Relaxed structures from a DFT study of interstitial W in Ga2O3 (R-3c)

They can include metastable forms and reference structures, such as a clean host or a free molecule. Learned potentials proposed many of the starting structures, and made any amorphous part.

A periodic cell (Ga76O114W, charge +3, atomic moments summing to 1 μB), relaxed in r2SCAN:
191
Lattice="7.4783 10.0743 4.4812 12.4638 -1.4392 -4.4812 -4.9855 11.5135 -4.4812" pbc="T T T"
O 8.484 11.434 -7.855
O 8.241 8.484 -7.832
O 5.753 10.207 -7.844
Ga 7.485 10.043 -6.998
Ga 7.454 7.2 -6.433
Ga 4.995 11.487 -6.424
Ga 9.981 11.492 -6.427
O 9.191 4.49 -5.664
O 6.496 5.76 -5.606
O 4.227 7.057 -5.586
O 9.233 7.075 -5.621
O 1.722 8.723 -5.574
O 6.724 8.757 -5.597
O 11.706 8.785 -5.59
O 3.998 10.061 -5.614
O 8.994 10.068 -5.591
O 1.726 11.363 -5.605
O 6.729 11.366 -5.606
O 11.718 11.387 -5.603
O 4.219 13.051 -5.597
O 9.238 13.06 -5.583
O 11.507 14.392 -5.599
O 9.276 15.689 -5.552
O 11.605 5.75 -5.538
O 6.461 14.344 -5.549
Ga 7.452 4.309 -4.779
Ga 4.988 8.632 -4.785
Ga -0.027 8.691 -4.804
Ga 9.977 8.656 -4.756
Ga 2.48 12.935 -4.782
Ga 7.495 12.906 -4.776
Ga 12.482 12.95 -4.782
Ga 10.003 17.305 -4.777
Ga 12.461 1.261 -4.226
Ga 4.991 5.76 -4.186
Ga 9.84 5.819 -4.211
Ga -2.5 10.074 -4.187
Ga 2.497 10.078 -4.203
Ga 7.482 10.062 -4.178
Ga 12.465 10.095 -4.191
Ga 4.965 14.362 -4.154
Ga 10.005 14.388 -4.158
Ga 12.473 18.714 -4.181
W 12.469 4.307 -4.023
O 13.369 5.915 -3.467
O 8.456 0.003 -3.358
O 10.735 1.314 -3.367
O 13.346 2.718 -3.419
O 8.193 2.999 -3.365
O 5.942 4.312 -3.361
O 10.648 4.314 -3.381
O 8.165 5.633 -3.369
O 5.724 7.326 -3.352
O 10.727 7.305 -3.368
O -1.477 8.621 -3.35
O 8.459 8.62 -3.36
O 3.496 8.652 -3.387
O 13.463 8.679 -3.37
O 0.754 9.906 -3.369
O 5.75 9.941 -3.363
O 10.732 9.939 -3.357
O -1.721 11.623 -3.363
O 3.247 11.636 -3.371
O 8.241 11.637 -3.352
O 13.227 11.655 -3.371
O 0.985 12.938 -3.373
O 5.966 12.93 -3.353
O -1.721 14.231 -3.371
O 8.238 14.251 -3.391
O 13.225 14.262 -3.37
O 5.731 15.962 -3.39
O 10.746 15.969 -3.354
O 15.687 15.966 -3.383
O 8.466 17.278 -3.395
O 13.443 17.275 -3.363
O 10.729 18.584 -3.354
O 3.219 5.604 -3.348
O 0.76 7.151 -3.292
O 10.959 12.95 -3.348
O 3.242 14.253 -3.345
Ga 7.479 15.831 -2.691
Ga 2.576 7.234 -2.573
Ga -2.566 7.25 -2.574
Ga 9.885 2.818 -2.48
Ga 15.028 2.833 -2.484
Ga 4.989 2.866 -2.545
Ga 7.452 7.199 -2.519
Ga 12.459 7.289 -2.503
Ga 0.006 11.519 -2.543
Ga 4.98 11.499 -2.54
Ga 9.98 11.506 -2.539
Ga 14.947 11.513 -2.543
Ga 2.483 15.825 -2.537
Ga 12.476 15.831 -2.539
Ga 9.969 20.155 -2.54
Ga -0.006 5.758 -2.09
Ga 4.98 0.004 -1.962
Ga 5.006 8.652 -1.953
Ga 2.489 12.943 -1.961
Ga 7.475 12.927 -1.967
Ga 12.473 12.952 -1.961
Ga 4.968 17.286 -1.966
Ga 9.994 17.276 -1.966
Ga 2.547 4.261 -1.914
Ga 7.453 4.314 -1.942
Ga 9.948 8.639 -1.939
Ga 0.028 8.716 -1.909
Ga 14.964 8.65 -1.946
Ga 17.37 12.93 -1.909
Ga 0.014 17.282 -1.941
Ga 12.462 4.323 -1.558
O 1.492 2.825 -1.197
O 1.8 8.52 -1.201
O 6.67 14.514 -1.19
O 9.023 15.785 -1.192
O 6.746 17.189 -1.193
O 4.228 1.57 -1.141
O 6.491 2.864 -1.121
O 4.244 4.178 -1.109
O 9.179 4.168 -1.093
O -0.8 4.293 -1.05
O 1.67 5.808 -1.057
O 6.719 5.883 -1.109
O 11.681 5.944 -1.072
O 16.704 5.897 -1.128
O 4.013 7.172 -1.14
O 8.973 7.195 -1.126
O 13.977 7.216 -1.114
O 6.718 8.504 -1.116
O 11.694 8.525 -1.124
O 16.692 8.504 -1.111
O 4.239 10.203 -1.127
O 9.21 10.215 -1.131
O 14.194 10.21 -1.121
O 1.509 11.512 -1.141
O 6.495 11.519 -1.105
O 11.473 11.53 -1.122
O 16.451 11.5 -1.108
O 4.217 12.797 -1.124
O 14.206 12.821 -1.139
O 9.188 12.855 -1.09
O 1.758 14.521 -1.121
O 11.737 14.522 -1.123
O 4.048 15.838 -1.091
O 1.749 17.138 -1.13
O 4.236 18.838 -1.104
O 6.481 20.171 -1.125
Ga 2.513 1.414 -0.304
Ga 5.007 5.732 -0.276
Ga 9.919 5.76 -0.296
Ga 2.502 10.105 -0.303
Ga 7.476 10.07 -0.304
Ga 12.458 10.089 -0.303
Ga 17.415 10.061 -0.275
Ga 4.951 14.34 -0.325
Ga 10.034 14.385 -0.323
Ga 2.492 18.712 -0.302
Ga 7.48 15.831 -0.068
Ga 4.996 2.861 0.292
Ga 7.467 7.195 0.303
Ga 12.447 7.226 0.315
Ga 2.634 7.278 0.271
Ga 4.989 11.508 0.294
Ga 9.975 11.507 0.279
Ga 14.935 11.504 0.292
Ga 2.487 15.831 0.28
O 5.733 4.44 1.124
O 3.45 5.754 1.115
O 8.451 5.753 1.131
O 5.728 7.067 1.119
O 10.707 7.076 1.125
O 3.3 8.825 1.108
O 8.228 8.757 1.117
O 13.217 8.769 1.128
O 5.979 10.088 1.127
O 10.948 10.076 1.109
O 3.26 11.407 1.119
O 8.242 11.356 1.095
O 13.204 11.381 1.109
O 5.739 13.121 1.133
O 10.695 13.104 1.113
O 3.51 14.409 1.116
O 8.307 14.478 1.196
O 5.891 15.792 1.193
Ga 9.961 8.645 1.94
Ga 7.473 12.862 1.902
Ga 5.008 8.653 1.958
Ga 7.485 10.047 2.524
O 6.695 11.646 3.334
O 6.501 8.637 3.363
O 9.21 9.937 3.353

A periodic cell (Ga32O48W, charge +5, atomic moments summing to 0.9 μB), relaxed in r2SCAN:
81
Lattice="-4.9855 -8.6352 0 -9.971 0 0 -4.9855 -2.8784 -8.9624" pbc="T T T"
Ga -14.958 -8.667 -8.589
Ga -9.948 -8.625 -8.588
Ga -12.486 -4.308 -8.589
O -13.926 -10.114 -7.769
O -8.959 -10.039 -7.819
O -16.675 -8.813 -7.818
O -11.715 -8.776 -7.826
O -14.207 -7.058 -7.826
O -9.21 -7.007 -7.766
O -11.471 -5.763 -7.826
O -6.643 -5.682 -7.767
O -14.255 -4.477 -7.768
O -9.073 -4.363 -7.767
O -6.718 -2.915 -7.767
O -11.757 -2.744 -7.817
Ga -7.462 -7.297 -7.057
Ga -10.062 -2.847 -7.055
Ga -4.908 -2.82 -7.058
Ga -12.466 -7.201 -6.948
Ga -7.479 -4.322 -6.63
Ga -17.45 -10.079 -6.403
Ga -12.453 -10.005 -6.361
Ga -14.897 -5.806 -6.36
Ga -10.041 -5.791 -6.359
O -15.681 -10.203 -5.61
O -10.703 -10.245 -5.624
O -13.222 -8.489 -5.567
O -8.256 -8.485 -5.61
O -15.979 -7.201 -5.622
O -10.974 -7.213 -5.566
O -13.198 -5.904 -5.568
O -10.708 -4.156 -5.622
O -13.457 -2.913 -5.61
O -8.259 -5.7 -5.454
O -5.898 -4.31 -5.459
O -8.284 -2.956 -5.458
Ga -14.938 -8.612 -4.761
Ga -10.004 -8.636 -4.761
Ga -12.451 -4.352 -4.763
Ga -7.502 -7.337 -4.208
Ga -10.08 -2.79 -4.206
Ga -4.854 -2.833 -4.207
Ga -12.465 -7.2 -4.122
W -7.48 -4.321 -4.046
O -6.456 -8.67 -3.388
O -9.21 -7.287 -3.359
O -4.044 -4.338 -3.361
O -11.757 -3.03 -3.389
O -9.184 -1.335 -3.359
O -4.223 -1.26 -3.388
O -11.473 -8.636 -3.328
O -14.202 -7.34 -3.326
O -6.678 -5.811 -3.285
O -11.718 -5.621 -3.328
O -9.169 -4.266 -3.284
O -6.588 -2.882 -3.288
Ga -2.493 -1.442 -2.686
Ga -10.049 -5.826 -2.435
Ga -4.891 -5.796 -2.435
Ga -7.497 -1.344 -2.434
Ga -14.96 -8.633 -1.937
Ga -9.977 -8.645 -1.939
Ga -12.457 -4.324 -1.939
Ga -7.479 -4.323 -1.278
O -8.204 -8.723 -1.19
O -3.309 -2.753 -1.188
O -10.926 -1.496 -1.188
O -13.246 -8.776 -1.065
O -10.712 -7.092 -1.067
O -8.498 -5.8 -1.052
O -13.437 -5.736 -1.066
O -5.69 -4.468 -1.053
O -8.248 -2.702 -1.052
O -5.738 -7.098 -1.045
O -10.751 -4.446 -1.048
O -5.947 -1.427 -1.046
Ga -12.464 -7.201 -0.294
Ga -7.471 -7.22 -0.255
Ga -9.993 -2.882 -0.254
Ga -4.975 -2.868 -0.254
Ga -2.494 -1.445 -0.09

A periodic cell (Ga76O114W, charge +5, atomic moments summing to 0.9 μB), relaxed in r2SCAN:
191
Lattice="7.4783 10.0743 4.4812 12.4638 -1.4392 -4.4812 -4.9855 11.5135 -4.4812" pbc="T T T"
O 8.245 8.488 -7.824
O 5.758 10.225 -7.844
O 8.484 11.458 -7.839
Ga 7.487 10.048 -6.991
Ga 7.45 7.208 -6.428
Ga 4.993 11.481 -6.416
Ga 9.988 11.495 -6.418
O 9.228 4.501 -5.628
O 6.503 5.765 -5.598
O 4.225 7.055 -5.574
O 9.253 7.079 -5.628
O 1.722 8.721 -5.575
O 6.728 8.762 -5.589
O 11.708 8.776 -5.586
O 3.998 10.059 -5.609
O 8.992 10.08 -5.585
O 1.726 11.365 -5.596
O 6.727 11.367 -5.605
O 11.72 11.386 -5.598
O 4.228 13.052 -5.584
O 9.241 13.083 -5.597
O 6.479 14.33 -5.587
O 11.51 14.405 -5.585
O 9.279 15.717 -5.589
O 11.673 5.695 -5.481
Ga 7.449 4.314 -4.776
Ga 4.992 8.633 -4.779
Ga -0.02 8.698 -4.807
Ga 9.98 8.675 -4.756
Ga 2.476 12.938 -4.774
Ga 7.508 12.882 -4.767
Ga 12.486 12.944 -4.772
Ga 10.021 17.33 -4.768
Ga 12.455 1.256 -4.21
Ga 4.989 5.759 -4.178
Ga 9.817 5.855 -4.21
Ga -2.496 10.078 -4.179
Ga 2.502 10.091 -4.203
Ga 7.482 10.055 -4.169
Ga 12.471 10.088 -4.186
Ga 12.479 18.724 -4.171
W 12.463 4.317 -4.076
Ga 4.952 14.351 -4.138
Ga 10.026 14.386 -4.139
O 10.743 1.344 -3.373
O 8.22 3.013 -3.373
O 5.947 4.313 -3.356
O 8.173 5.633 -3.357
O 10.748 7.294 -3.371
O 8.468 8.612 -3.36
O 13.455 8.643 -3.373
O 3.496 8.671 -3.377
O 0.763 9.898 -3.356
O 5.753 9.942 -3.355
O -1.723 11.63 -3.355
O 3.249 11.644 -3.363
O 13.227 11.649 -3.365
O 0.983 12.94 -3.366
O 5.974 12.932 -3.357
O -1.734 14.246 -3.373
O 8.237 14.273 -3.424
O 13.22 14.262 -3.362
O 5.748 15.955 -3.422
O 10.741 15.978 -3.356
O 15.672 15.963 -3.377
O 8.45 17.267 -3.422
O 13.441 17.282 -3.355
O 10.727 18.59 -3.35
O 8.464 0.016 -3.349
O 13.269 2.824 -3.334
O 10.768 4.367 -3.334
O 3.199 5.6 -3.327
O 13.355 5.761 -3.335
O 0.772 7.149 -3.291
O 5.719 7.326 -3.343
O -1.463 8.607 -3.328
O 10.739 9.932 -3.348
O 8.245 11.639 -3.35
O 10.962 12.945 -3.343
O 3.237 14.257 -3.343
Ga 7.477 15.832 -2.668
Ga -2.59 7.252 -2.596
Ga 2.589 7.255 -2.598
Ga 9.879 2.805 -2.463
Ga 15.067 2.835 -2.466
Ga 4.99 2.868 -2.541
Ga 7.449 7.202 -2.511
Ga 12.445 7.31 -2.464
Ga 0.007 11.52 -2.54
Ga 4.981 11.498 -2.535
Ga 9.987 11.504 -2.531
Ga 14.944 11.512 -2.54
Ga 2.477 15.824 -2.532
Ga 12.479 15.835 -2.534
Ga 9.973 20.164 -2.533
Ga -0.003 5.757 -2.16
Ga 2.485 12.939 -1.954
Ga 7.475 12.921 -1.965
Ga 12.477 12.954 -1.951
Ga 4.96 17.294 -1.962
Ga 10.001 17.281 -1.961
Ga 4.978 0.011 -1.95
Ga 2.55 4.251 -1.914
Ga 7.453 4.314 -1.937
Ga 9.94 8.648 -1.93
Ga 0.029 8.719 -1.916
Ga 5.01 8.655 -1.945
Ga 14.963 8.656 -1.937
Ga 17.358 12.933 -1.916
Ga 0.027 17.293 -1.934
Ga 12.465 4.317 -1.287
O 6.666 14.514 -1.2
O 9.024 15.786 -1.197
O 6.745 17.195 -1.199
O 4.221 1.579 -1.134
O 1.458 2.862 -1.146
O 6.494 2.866 -1.118
O 4.24 4.181 -1.105
O 9.202 4.166 -1.115
O 6.726 5.882 -1.104
O 11.664 5.933 -1.106
O 16.707 5.9 -1.126
O 3.998 7.157 -1.149
O 8.973 7.2 -1.123
O 13.963 7.216 -1.114
O 1.777 8.467 -1.148
O 6.717 8.503 -1.107
O 11.685 8.521 -1.102
O 16.688 8.504 -1.106
O 4.233 10.196 -1.117
O 9.206 10.22 -1.126
O 14.192 10.211 -1.117
O 1.507 11.5 -1.134
O 6.49 11.524 -1.094
O 11.473 11.533 -1.113
O 16.456 11.506 -1.105
O 4.217 12.794 -1.115
O 14.214 12.825 -1.133
O 9.185 12.86 -1.094
O 1.758 14.52 -1.115
O 11.737 14.526 -1.113
O 4.051 15.841 -1.094
O 1.755 17.142 -1.126
O 4.24 18.844 -1.093
O 6.478 20.173 -1.113
O -0.799 4.383 -1
O 1.586 5.753 -1.001
Ga 2.51 1.415 -0.296
Ga 5.014 5.728 -0.277
Ga 9.897 5.768 -0.285
Ga 2.503 10.101 -0.295
Ga 7.472 10.071 -0.298
Ga 12.461 10.098 -0.289
Ga 17.409 10.063 -0.277
Ga 4.942 14.343 -0.33
Ga 10.033 14.381 -0.324
Ga 2.491 18.719 -0.297
Ga 7.476 15.831 -0.095
Ga 4.995 2.862 0.296
Ga 7.462 7.201 0.312
Ga 12.445 7.246 0.344
Ga 2.656 7.28 0.267
Ga 4.984 11.511 0.302
Ga 9.981 11.501 0.28
Ga 14.938 11.512 0.296
Ga 2.475 15.831 0.28
O 5.725 4.444 1.132
O 3.436 5.754 1.107
O 8.451 5.75 1.132
O 5.718 7.07 1.118
O 10.706 7.071 1.126
O 3.285 8.814 1.123
O 8.226 8.758 1.125
O 13.222 8.778 1.14
O 5.978 10.095 1.137
O 10.952 10.075 1.12
O 8.254 11.348 1.104
O 3.253 11.401 1.125
O 13.21 11.387 1.117
O 10.683 13.102 1.126
O 3.51 14.418 1.123
O 5.741 13.14 1.152
O 8.296 14.466 1.19
O 5.885 15.805 1.189
Ga 9.958 8.649 1.946
Ga 7.478 12.841 1.885
Ga 5.007 8.657 1.966
Ga 7.483 10.046 2.534
O 6.692 11.67 3.333
O 6.498 8.643 3.372
O 9.205 9.946 3.363

A periodic cell (Ga32O48W, charge +6), relaxed in HSE06:
81
Lattice="-4.9855 -8.6352 0 -9.971 0 0 -4.9855 -2.8784 -8.9624" pbc="T T T"
Ga -14.959 -8.702 -8.602
Ga -9.936 -8.618 -8.604
Ga -12.52 -4.31 -8.602
O -11.748 -8.683 -7.895
O -14.116 -7.096 -7.89
O -11.553 -5.844 -7.893
O -13.921 -10.144 -7.767
O -8.969 -10.035 -7.83
O -16.669 -8.828 -7.83
O -9.207 -6.997 -7.765
O -6.639 -5.696 -7.794
O -14.287 -4.488 -7.766
O -9.09 -4.381 -7.794
O -6.728 -2.911 -7.792
O -11.776 -2.763 -7.83
Ga -7.453 -7.314 -7.085
Ga -10.086 -2.869 -7.085
Ga -4.919 -2.811 -7.086
Ga -12.471 -7.211 -6.776
Ga -7.484 -4.332 -6.692
Ga -17.456 -10.088 -6.414
Ga -12.481 -10.032 -6.377
Ga -14.908 -5.794 -6.377
Ga -10.025 -5.808 -6.376
O -15.68 -10.22 -5.626
O -10.73 -10.245 -5.648
O -8.261 -8.486 -5.626
O -15.97 -7.201 -5.647
O -10.715 -4.187 -5.648
O -13.472 -2.926 -5.626
O -13.214 -8.525 -5.537
O -10.965 -7.198 -5.535
O -13.234 -5.913 -5.535
O -8.243 -5.664 -5.472
O -5.955 -4.321 -5.474
O -8.263 -3.012 -5.474
Ga -14.946 -8.617 -4.768
Ga -10.015 -8.65 -4.768
Ga -12.453 -4.363 -4.768
Ga -7.517 -7.356 -4.224
Ga -10.092 -2.79 -4.222
Ga -4.85 -2.845 -4.225
W -7.487 -4.331 -4.077
Ga -12.471 -7.209 -4.019
O -6.465 -8.673 -3.413
O -9.209 -7.288 -3.369
O -4.061 -4.345 -3.371
O -11.757 -3.042 -3.413
O -9.188 -1.356 -3.369
O -4.237 -1.275 -3.414
O -11.487 -8.672 -3.316
O -14.229 -7.331 -3.316
O -6.73 -5.762 -3.305
O -11.699 -5.624 -3.315
O -9.103 -4.267 -3.301
O -6.625 -2.959 -3.307
Ga -2.502 -1.452 -2.732
Ga -10.01 -5.827 -2.415
Ga -4.93 -5.769 -2.417
Ga -7.52 -1.399 -2.415
Ga -10.004 -8.661 -1.947
Ga -14.963 -8.623 -1.947
Ga -12.45 -4.346 -1.947
O -8.226 -8.742 -1.222
O -3.301 -2.769 -1.221
O -10.936 -1.488 -1.219
O -13.257 -8.786 -1.073
O -10.717 -7.105 -1.075
O -5.756 -7.1 -1.059
O -13.443 -5.742 -1.074
O -10.747 -4.45 -1.06
O -5.957 -1.449 -1.059
O -8.485 -5.791 -1.042
O -5.724 -4.468 -1.045
O -8.251 -2.74 -1.042
Ga -7.486 -4.333 -0.502
Ga -12.472 -7.21 -0.309
Ga -7.493 -7.248 -0.313
Ga -10.008 -2.87 -0.312
Ga -4.961 -2.881 -0.313
Ga -2.503 -1.455 -0.137

A periodic cell (Ga32O48W, charge +5, net moment 1 μB), relaxed in HSE06:
81
Lattice="-4.9855 -8.6352 0 -9.971 0 0 -4.9855 -2.8784 -8.9624" pbc="T T T"
Ga -14.972 -8.694 -8.61
Ga -9.936 -8.631 -8.61
Ga -12.508 -4.303 -8.61
O -11.751 -8.685 -7.906
O -14.119 -7.092 -7.905
O -11.548 -5.841 -7.903
O -13.931 -10.129 -7.78
O -8.971 -10.049 -7.83
O -16.682 -8.817 -7.832
O -9.212 -7.011 -7.776
O -6.64 -5.684 -7.773
O -14.274 -4.483 -7.775
O -9.083 -4.385 -7.775
O -6.739 -2.917 -7.772
O -11.764 -2.756 -7.829
Ga -7.46 -7.302 -7.06
Ga -10.071 -2.865 -7.065
Ga -4.928 -2.821 -7.065
Ga -12.474 -7.207 -6.803
Ga -7.496 -4.328 -6.627
Ga -17.46 -10.088 -6.413
Ga -12.488 -10.027 -6.371
Ga -14.91 -5.783 -6.371
Ga -10.021 -5.816 -6.371
O -10.728 -10.221 -5.665
O -15.947 -7.215 -5.665
O -10.735 -4.196 -5.664
O -15.692 -10.218 -5.621
O -8.253 -8.494 -5.615
O -13.475 -2.918 -5.615
O -13.22 -8.512 -5.546
O -10.97 -7.205 -5.544
O -13.229 -5.91 -5.546
O -8.252 -5.745 -5.488
O -5.909 -4.303 -5.483
O -8.319 -2.949 -5.492
Ga -14.949 -8.619 -4.766
Ga -10.007 -8.65 -4.766
Ga -12.457 -4.357 -4.767
Ga -7.506 -7.336 -4.212
Ga -10.08 -2.796 -4.222
Ga -4.872 -2.849 -4.209
W -7.5 -4.335 -4.062
Ga -12.471 -7.21 -4.033
O -6.466 -8.677 -3.407
O -9.215 -7.3 -3.36
O -4.045 -4.347 -3.363
O -11.754 -3.037 -3.41
O -9.191 -1.346 -3.36
O -4.229 -1.276 -3.407
O -11.484 -8.664 -3.32
O -14.221 -7.337 -3.317
O -6.692 -5.815 -3.311
O -11.705 -5.628 -3.32
O -9.163 -4.276 -3.331
O -6.584 -2.915 -3.309
Ga -2.499 -1.452 -2.716
Ga -10.008 -5.812 -2.435
Ga -4.954 -5.775 -2.438
Ga -7.497 -1.422 -2.441
Ga -9.998 -8.653 -1.948
Ga -14.952 -8.633 -1.947
Ga -12.461 -4.349 -1.949
O -8.225 -8.748 -1.204
O -3.294 -2.768 -1.204
O -10.937 -1.487 -1.203
O -13.24 -8.792 -1.082
O -10.722 -7.095 -1.081
O -13.452 -5.754 -1.082
O -8.49 -5.796 -1.054
O -10.759 -4.445 -1.053
O -8.252 -2.736 -1.053
O -5.751 -7.12 -1.041
O -5.715 -4.471 -1.05
O -5.943 -1.438 -1.044
Ga -7.484 -4.335 -0.574
Ga -12.473 -7.211 -0.31
Ga -7.495 -7.247 -0.306
Ga -10.004 -2.869 -0.305
Ga -4.959 -2.884 -0.307
Ga -2.499 -1.455 -0.099

A periodic cell (Ga32O48W, charge +4), relaxed in HSE06:
81
Lattice="-4.9855 -8.6352 0 -9.971 0 0 -4.9855 -2.8784 -8.9624" pbc="T T T"
Ga -14.953 -8.654 -8.589
Ga -9.961 -8.63 -8.587
Ga -12.478 -4.317 -8.589
O -13.94 -10.109 -7.767
O -8.965 -10.05 -7.828
O -16.679 -8.804 -7.829
O -11.719 -8.787 -7.811
O -14.213 -7.049 -7.812
O -9.207 -7.022 -7.764
O -11.46 -5.761 -7.813
O -14.244 -4.469 -7.766
O -11.746 -2.744 -7.828
O -6.645 -5.669 -7.74
O -9.061 -4.371 -7.739
O -6.731 -2.922 -7.741
Ga -7.463 -7.286 -7.053
Ga -10.052 -2.852 -7.05
Ga -4.92 -2.829 -7.051
Ga -12.465 -7.2 -6.964
Ga -7.48 -4.322 -6.551
Ga -17.45 -10.079 -6.415
Ga -12.458 -10.013 -6.344
Ga -14.902 -5.799 -6.344
Ga -10.033 -5.79 -6.343
O -15.692 -10.2 -5.612
O -10.69 -10.218 -5.643
O -13.221 -8.489 -5.563
O -8.254 -8.495 -5.612
O -15.963 -7.227 -5.644
O -10.973 -7.212 -5.562
O -13.2 -5.905 -5.562
O -10.741 -4.158 -5.645
O -13.448 -2.905 -5.61
O -8.263 -5.737 -5.45
O -5.861 -4.291 -5.466
O -8.318 -2.934 -5.459
Ga -14.937 -8.616 -4.759
Ga -10.001 -8.633 -4.76
Ga -12.455 -4.351 -4.759
Ga -7.497 -7.338 -4.224
Ga -10.086 -2.794 -4.223
Ga -4.854 -2.826 -4.223
Ga -12.464 -7.2 -4.124
W -7.48 -4.32 -3.936
O -6.463 -8.674 -3.386
O -6.596 -5.851 -3.387
O -9.246 -4.312 -3.387
O -4.038 -4.323 -3.351
O -11.758 -3.021 -3.385
O -6.592 -2.793 -3.389
O -4.215 -1.262 -3.385
O -11.47 -8.625 -3.322
O -14.193 -7.347 -3.321
O -9.2 -7.298 -3.349
O -11.728 -5.624 -3.321
O -9.199 -1.337 -3.349
Ga -2.493 -1.441 -2.671
Ga -10.049 -5.827 -2.438
Ga -4.889 -5.795 -2.437
Ga -7.499 -1.342 -2.438
Ga -14.964 -8.635 -1.932
Ga -9.973 -8.647 -1.932
Ga -12.457 -4.318 -1.933
Ga -7.479 -4.325 -1.442
O -8.207 -8.729 -1.169
O -3.303 -2.752 -1.168
O -10.929 -1.491 -1.167
O -13.242 -8.769 -1.075
O -10.719 -7.092 -1.076
O -13.433 -5.742 -1.074
O -5.75 -7.107 -1.044
O -8.512 -5.791 -1.024
O -5.691 -4.488 -1.024
O -10.752 -4.431 -1.045
O -8.231 -2.695 -1.025
O -5.935 -1.434 -1.044
Ga -12.464 -7.201 -0.299
Ga -7.486 -7.206 -0.251
Ga -9.969 -2.875 -0.253
Ga -4.981 -2.89 -0.253
Ga -2.494 -1.445 -0.049

A periodic cell (Ga32O48W, charge +3, net moment 1 μB), relaxed in HSE06:
81
Lattice="-4.9855 -8.6352 0 -9.971 0 0 -4.9855 -2.8784 -8.9624" pbc="T T T"
Ga -9.97 -8.657 -8.685
Ga -12.476 -4.306 -8.683
Ga -7.462 -4.309 -8.684
Ga -14.954 -8.633 -8.334
O -8.979 -10.08 -7.859
O -9.168 -7.07 -7.92
O -11.51 -5.795 -7.92
O -14.206 -4.448 -7.861
O -9.233 -4.403 -7.923
O -6.719 -2.739 -7.865
O -13.931 -10.065 -7.818
O -16.704 -8.806 -7.811
O -11.666 -8.728 -7.786
O -14.228 -7.031 -7.806
O -6.548 -5.74 -7.783
O -11.69 -2.796 -7.787
Ga -7.473 -7.238 -7.05
Ga -4.985 -2.879 -7.056
Ga -12.496 -7.179 -7.041
Ga -9.93 -2.854 -7.043
Ga -9.972 -5.757 -6.815
Ga -17.452 -10.107 -6.431
Ga -12.429 -10.06 -6.434
Ga -14.981 -5.734 -6.425
O -8.467 -2.837 -5.654
O -15.702 -10.219 -5.613
O -10.72 -10.236 -5.617
O -13.227 -8.496 -5.62
O -8.199 -8.502 -5.649
O -15.961 -7.193 -5.613
O -13.234 -5.909 -5.647
O -5.725 -4.175 -5.607
O -13.46 -2.872 -5.612
O -10.84 -7.167 -5.538
O -8.365 -5.776 -5.532
O -10.725 -4.321 -5.53
Ga -9.909 -8.754 -4.819
Ga -14.967 -8.637 -4.781
Ga -12.58 -4.319 -4.812
Ga -7.421 -4.198 -4.808
W -9.979 -5.772 -4.255
Ga -12.582 -7.303 -4.192
Ga -7.351 -7.247 -4.18
Ga -4.978 -2.886 -4.184
Ga -9.991 -2.739 -4.178
O -9.148 -7.428 -3.487
O -11.817 -5.701 -3.462
O -8.956 -4.179 -3.484
O -6.475 -8.686 -3.368
O -11.473 -8.635 -3.371
O -14.261 -7.33 -3.37
O -6.747 -5.624 -3.372
O -4.012 -4.324 -3.367
O -11.706 -3.045 -3.375
O -6.699 -2.993 -3.361
O -9.195 -1.254 -3.364
O -4.226 -1.334 -3.362
Ga -5 -5.765 -2.548
Ga -2.486 -1.457 -2.547
Ga -7.478 -1.43 -2.546
Ga -7.438 -4.295 -1.959
Ga -9.978 -8.678 -1.948
Ga -14.957 -8.638 -1.919
Ga -9.95 -5.734 -1.918
Ga -12.497 -4.305 -1.947
O -8.238 -8.743 -1.154
O -5.719 -4.468 -1.158
O -8.255 -2.765 -1.151
O -3.242 -2.73 -1.154
O -5.992 -1.448 -1.15
O -13.213 -8.772 -1.118
O -5.74 -7.064 -1.121
O -13.423 -5.773 -1.148
O -10.96 -1.445 -1.123
O -10.702 -7.167 -0.992
O -8.36 -5.678 -0.979
O -10.832 -4.407 -0.977
Ga -4.985 -2.88 -0.507
Ga -12.486 -7.213 -0.291
Ga -7.45 -7.217 -0.29
Ga -9.967 -2.842 -0.285
